Relaxed structures: HgZn3Te4

In HgZn3Te4, one Te atom in 16 (site 4 of 4) was replaced by Br, Sb or Bi. All runs used one cell of 32 atoms, in which the atoms and the lattice relaxed.

HgZn3Te4 (R3m), relaxed in SG4 (VASP):
{"group": "R3m", "cell": {"a": 4.364, "c": 42.879}, "sites": [["Hg", "3a", 0, 0, 0.8735], ["Te", "3a", 0, 0, 0.0613], ["Te", "3a", 0, 0, 0.3139], ["Te", "3a", 0, 0, 0.5669], ["Te", "3a", 0, 0, 0.8086], ["Zn", "3a", 0, 0, 0.1227], ["Zn", "3a", 0, 0, 0.3752], ["Zn", "3a", 0, 0, 0.6279]]}

HgZn3Te4 (R3m), relaxed in HISS (our DFT code):
{"group": "R3m", "cell": {"a": 4.389, "c": 43.118}, "sites": [["Hg", "3a", 0, 0, 0.8738], ["Te", "3a", 0, 0, 0.0615], ["Te", "3a", 0, 0, 0.3137], ["Te", "3a", 0, 0, 0.5663], ["Te", "3a", 0, 0, 0.8091], ["Zn", "3a", 0, 0, 0.1229], ["Zn", "3a", 0, 0, 0.3751], ["Zn", "3a", 0, 0, 0.6275]]}

Br substituting for Te (site 4 of 4) in HgZn3Te4 (R3m), 1 in 16, relaxed in r2SCAN (our DFT code):
{"group": "R3m", "cell": {"a": 8.812, "c": 43.507}, "sites": [["Br", "3a", 0, 0, 0.8156], ["Hg", "3a", 0, 0, 0.3724], ["Hg", "9b", 0.0007, 0.5004, 0.3734], ["Te", "3a", 0, 0, 0.0667], ["Te", "3a", 0, 0, 0.3072], ["Te", "3a", 0, 0, 0.5618], ["Te", "9b", 0.0008, 0.5004, 0.5609], ["Te", "9b", 0.0025, 0.5013, 0.8146], ["Te", "9b", 0.1668, 0.3337, 0.6419], ["Te", "9b", 0.1669, 0.3337, 0.4008], ["Zn", "3a", 0, 0, 0.1267], ["Zn", "3a", 0, 0, 0.623], ["Zn", "3a", 0, 0, 0.8767], ["Zn", "9b", 0.0009, 0.5005, 0.6223], ["Zn", "9b", 0.0166, 0.5083, 0.1269], ["Zn", "9b", 0.1675, 0.335, 0.209]]}

Br substituting for Te (site 4 of 4) in HgZn3Te4 (R3m), 1 in 16, relaxed in PBEsol (our DFT code):
{"group": "R3m", "cell": {"a": 8.749, "c": 43.022}, "sites": [["Br", "3a", 0, 0, 0.815], ["Hg", "3a", 0, 0, 0.3732], ["Hg", "9b", 0.0001, 0.5, 0.3733], ["Te", "3a", 0, 0, 0.0665], ["Te", "3a", 0, 0, 0.3079], ["Te", "3a", 0, 0, 0.5617], ["Te", "9b", 0.0003, 0.5001, 0.5609], ["Te", "9b", 0.0026, 0.5013, 0.8145], ["Te", "9b", 0.1669, 0.3337, 0.6419], ["Te", "9b", 0.1672, 0.3345, 0.4004], ["Zn", "3a", 0, 0, 0.1269], ["Zn", "3a", 0, 0, 0.623], ["Zn", "3a", 0, 0, 0.8768], ["Zn", "9b", 0.0004, 0.5002, 0.6225], ["Zn", "9b", 0.0136, 0.5068, 0.1271], ["Zn", "9b", 0.1674, 0.3349, 0.2091]]}

Br substituting for Te (site 4 of 4) in HgZn3Te4 (R3m), 1 in 16, relaxed in HSE06 (our DFT code):
{"group": "R3m", "cell": {"a": 8.86, "c": 43.519}, "sites": [["Br", "3a", 0, 0, 0.8158], ["Hg", "3a", 0, 0, 0.3721], ["Hg", "9b", 0.0022, 0.5011, 0.3743], ["Te", "3a", 0, 0, 0.066], ["Te", "3a", 0, 0, 0.3068], ["Te", "3a", 0, 0, 0.5618], ["Te", "9b", 0.0008, 0.5004, 0.5609], ["Te", "9b", 0.0011, 0.5006, 0.0669], ["Te", "9b", 0.0017, 0.5009, 0.814], ["Te", "9b", 0.1668, 0.3337, 0.6426], ["Zn", "3a", 0, 0, 0.1266], ["Zn", "3a", 0, 0, 0.6234], ["Zn", "3a", 0, 0, 0.8767], ["Zn", "9b", 0.0014, 0.5007, 0.6226], ["Zn", "9b", 0.0117, 0.5058, 0.1271], ["Zn", "9b", 0.1675, 0.335, 0.2086]]}

Sb substituting for Te (site 4 of 4) in HgZn3Te4 (R3m), 1 in 16, relaxed in r2SCAN (our DFT code):
{"group": "R3m", "cell": {"a": 8.759, "c": 43.489}, "sites": [["Hg", "3a", 0, 0, 0.3714], ["Hg", "9b", 0.0021, 0.501, 0.3735], ["Sb", "3a", 0, 0, 0.814], ["Te", "3a", 0, 0, 0.0674], ["Te", "3a", 0, 0, 0.3078], ["Te", "3a", 0, 0, 0.5614], ["Te", "9b", 0.0002, 0.5001, 0.309], ["Te", "9b", 0.001, 0.5005, 0.5616], ["Te", "9b", 0.0042, 0.5021, 0.0674], ["Te", "9b", 0.1674, 0.3348, 0.1473], ["Zn", "3a", 0, 0, 0.1287], ["Zn", "3a", 0, 0, 0.6222], ["Zn", "3a", 0, 0, 0.8731], ["Zn", "9b", 0.0013, 0.5006, 0.6222], ["Zn", "9b", 0.0017, 0.5008, 0.8751], ["Zn", "9b", 0.1709, 0.3418, 0.462]]}

Sb substituting for Te (site 4 of 4) in HgZn3Te4 (R3m), 1 in 16, relaxed in PBEsol (our DFT code):
{"group": "R3m", "cell": {"a": 8.693, "c": 43.077}, "sites": [["Hg", "3a", 0, 0, 0.3715], ["Hg", "9b", 0.0023, 0.5011, 0.3736], ["Sb", "3a", 0, 0, 0.8138], ["Te", "3a", 0, 0, 0.0673], ["Te", "3a", 0, 0, 0.3078], ["Te", "3a", 0, 0, 0.5613], ["Te", "9b", 0.0002, 0.5001, 0.309], ["Te", "9b", 0.0012, 0.5006, 0.5616], ["Te", "9b", 0.0043, 0.5022, 0.0674], ["Te", "9b", 0.1675, 0.335, 0.1472], ["Zn", "3a", 0, 0, 0.1287], ["Zn", "3a", 0, 0, 0.6222], ["Zn", "3a", 0, 0, 0.8732], ["Zn", "9b", 0.0013, 0.5007, 0.6223], ["Zn", "9b", 0.0017, 0.5008, 0.8751], ["Zn", "9b", 0.1706, 0.3412, 0.462]]}

Sb substituting for Te (site 4 of 4) in HgZn3Te4 (R3m), 1 in 16, relaxed in SG4 (VASP):
{"group": "R3m", "cell": {"a": 8.69, "c": 43.107}, "sites": [["Hg", "3a", 0, 0, 0.6288], ["Hg", "9b", 0.168, 0.3359, 0.9597], ["Sb", "3a", 0, 0, 0.1862], ["Te", "3a", 0, 0, 0.4388], ["Te", "3a", 0, 0, 0.6924], ["Te", "3a", 0, 0, 0.9326], ["Te", "9b", 0.0017, 0.5008, 0.1861], ["Te", "9b", 0.1668, 0.3337, 0.0243], ["Te", "9b", 0.1674, 0.3347, 0.7718], ["Te", "9b", 0.1691, 0.3382, 0.2658], ["Zn", "3a", 0, 0, 0.1268], ["Zn", "3a", 0, 0, 0.3778], ["Zn", "3a", 0, 0, 0.8713], ["Zn", "9b", 0.0075, 0.5037, 0.8713], ["Zn", "9b", 0.1675, 0.335, 0.7111], ["Zn", "9b", 0.1675, 0.335, 0.4583]]}

Sb substituting for Te (site 4 of 4) in HgZn3Te4 (R3m), 1 in 16, relaxed in HSE06 (our DFT code):
{"group": "R3m", "cell": {"a": 8.797, "c": 43.61}, "sites": [["Hg", "3a", 0, 0, 0.3719], ["Hg", "9b", 0.0016, 0.5008, 0.3736], ["Sb", "3a", 0, 0, 0.8139], ["Te", "3a", 0, 0, 0.0669], ["Te", "3a", 0, 0, 0.3084], ["Te", "3a", 0, 0, 0.5615], ["Te", "9b", 0.0001, 0.5001, 0.3093], ["Te", "9b", 0.0007, 0.5004, 0.5618], ["Te", "9b", 0.0035, 0.5017, 0.0668], ["Te", "9b", 0.1673, 0.3347, 0.1471], ["Zn", "3a", 0, 0, 0.1284], ["Zn", "3a", 0, 0, 0.6225], ["Zn", "3a", 0, 0, 0.8732], ["Zn", "9b", 0.0009, 0.5005, 0.6224], ["Zn", "9b", 0.0017, 0.5008, 0.8751], ["Zn", "9b", 0.1706, 0.3413, 0.4615]]}

Bi substituting for Te (site 4 of 4) in HgZn3Te4 (R3m), 1 in 16, spin-polarized, relaxed in r2SCAN (our DFT code):
{"group": "R3m", "cell": {"a": 8.78, "c": 43.575}, "sites": [["Bi", "3a", 0, 0, 0.8139], ["Hg", "3a", 0, 0, 0.371], ["Hg", "9b", 0.0014, 0.5007, 0.3736], ["Te", "3a", 0, 0, 0.0673], ["Te", "3a", 0, 0, 0.3076], ["Te", "3a", 0, 0, 0.5615], ["Te", "9b", 0.0001, 0.5, 0.5619], ["Te", "9b", 0.0002, 0.5001, 0.3091], ["Te", "9b", 0.0051, 0.5025, 0.0669], ["Te", "9b", 0.1669, 0.3338, 0.1476], ["Zn", "3a", 0, 0, 0.1282], ["Zn", "3a", 0, 0, 0.6224], ["Zn", "3a", 0, 0, 0.8746], ["Zn", "9b", 0.0009, 0.5004, 0.1276], ["Zn", "9b", 0.0012, 0.5006, 0.8754], ["Zn", "9b", 0.0013, 0.5007, 0.6225]]}

Bi substituting for Te (site 4 of 4) in HgZn3Te4 (R3m), 1 in 16, spin-polarized, relaxed in PBEsol (our DFT code):
{"group": "R3m", "cell": {"a": 8.71, "c": 43.19}, "sites": [["Bi", "3a", 0, 0, 0.1863], ["Hg", "3a", 0, 0, 0.6291], ["Hg", "9b", 0.1675, 0.335, 0.9596], ["Te", "3a", 0, 0, 0.4385], ["Te", "3a", 0, 0, 0.6925], ["Te", "3a", 0, 0, 0.9328], ["Te", "9b", 0.0005, 0.5003, 0.1858], ["Te", "9b", 0.1668, 0.3335, 0.0242], ["Te", "9b", 0.1668, 0.3337, 0.7715], ["Te", "9b", 0.1694, 0.3389, 0.2665], ["Zn", "3a", 0, 0, 0.1254], ["Zn", "3a", 0, 0, 0.3775], ["Zn", "3a", 0, 0, 0.8718], ["Zn", "9b", 0.1673, 0.3346, 0.4579], ["Zn", "9b", 0.1673, 0.3347, 0.2057], ["Zn", "9b", 0.1674, 0.3348, 0.7108]]}
